Relaxed structures: YScTa2O8

A uniaxial stress strained YScTa2O8 along [010]. Positive strain is tensile. Indices refer to the conventional cell of the ordered crystal (P2). The atoms and the rest of the lattice relaxed, so that the only stress is the imposed one.

YScTa2O8 (P2), -1.6% uniaxial strain along [010], relaxed in PBEsol (VASP):
{"group": "P2", "cell": {"a": 4.991, "b": 5.56, "c": 5.18, "beta": 94.04}, "sites": [["O", "2e", 0.2052, 0.9104, 0.2093], ["O", "2e", 0.2331, 0.0924, 0.7123], ["O", "2e", 0.2592, 0.5962, 0.6425], ["O", "2e", 0.2613, 0.3921, 0.1622], ["Sc", "1d", 0.5, 0.3042, 0.5], ["Ta", "1a", 0, 0.1865, 0], ["Ta", "1b", 0, 0.8153, 0.5], ["Y", "1c", 0.5, 0.7119, 0]]}

YScTa2O8 (P2), -0.8% uniaxial strain along [010], relaxed in PBEsol (VASP):
{"group": "P2", "cell": {"a": 4.977, "b": 5.606, "c": 5.179, "beta": 93.71}, "sites": [["O", "2e", 0.2041, 0.9085, 0.2055], ["O", "2e", 0.2314, 0.0951, 0.7081], ["O", "2e", 0.2595, 0.5993, 0.6411], ["O", "2e", 0.2617, 0.389, 0.1614], ["Sc", "1d", 0.5, 0.3069, 0.5], ["Ta", "1a", 0, 0.1847, 0], ["Ta", "1b", 0, 0.8174, 0.5], ["Y", "1c", 0.5, 0.7074, 0]]}

YScTa2O8 (P2), +0.8% uniaxial strain along [010], relaxed in PBEsol (VASP):
{"group": "P2", "cell": {"a": 4.944, "b": 5.696, "c": 5.176, "beta": 93.14}, "sites": [["O", "2e", 0.2031, 0.9058, 0.1996], ["O", "2e", 0.2288, 0.0993, 0.7014], ["O", "2e", 0.2596, 0.6048, 0.6389], ["O", "2e", 0.2623, 0.3837, 0.1601], ["Sc", "1d", 0.5, 0.311, 0.5], ["Ta", "1a", 0, 0.1816, 0], ["Ta", "1b", 0, 0.8211, 0.5], ["Y", "1c", 0.5, 0.6993, 0]]}

YScTa2O8 (P2), +1.6% uniaxial strain along [010], relaxed in PBEsol (VASP):
{"group": "P2", "cell": {"a": 4.927, "b": 5.741, "c": 5.172, "beta": 92.88}, "sites": [["O", "2e", 0.203, 0.905, 0.1973], ["O", "2e", 0.2279, 0.1008, 0.6987], ["O", "2e", 0.2595, 0.607, 0.638], ["O", "2e", 0.2624, 0.3815, 0.1596], ["Sc", "1d", 0.5, 0.3126, 0.5], ["Ta", "1a", 0, 0.1802, 0], ["Ta", "1b", 0, 0.8226, 0.5], ["Y", "1c", 0.5, 0.6959, 0]]}

YScTa2O8 (P2), +1.6% uniaxial strain along [010], other dimensions held, relaxed in PBEsol (VASP):
{"group": "P2", "cell": {"a": 4.961, "b": 5.741, "c": 5.178, "beta": 93.41}, "sites": [["O", "2e", 0.2021, 0.9043, 0.1982], ["O", "2e", 0.2268, 0.1009, 0.6998], ["O", "2e", 0.26, 0.6071, 0.6373], ["O", "2e", 0.2628, 0.3814, 0.1589], ["Sc", "1d", 0.5, 0.3121, 0.5], ["Ta", "1a", 0, 0.1798, 0], ["Ta", "1b", 0, 0.8228, 0.5], ["Y", "1c", 0.5, 0.6978, 0]]}
